Relaxed structures: InBPAs

In InBPAs, every In atom was replaced by Sc, Sb or Tl. Each began in the structure of InBPAs, and the atoms and the lattice relaxed within its symmetry.

TlBPAs (R3m), held on the lattice of InBPAs, relaxed in PBEsol:
{"group": "R3m", "cell": {"a": 3.737, "c": 19.011}, "sites": [["As", "3a", 0, 0, 0.8607], ["B", "3a", 0, 0, 0.4959], ["P", "3a", 0, 0, 0.3959], ["Tl", "3a", 0, 0, 0.9975]]}
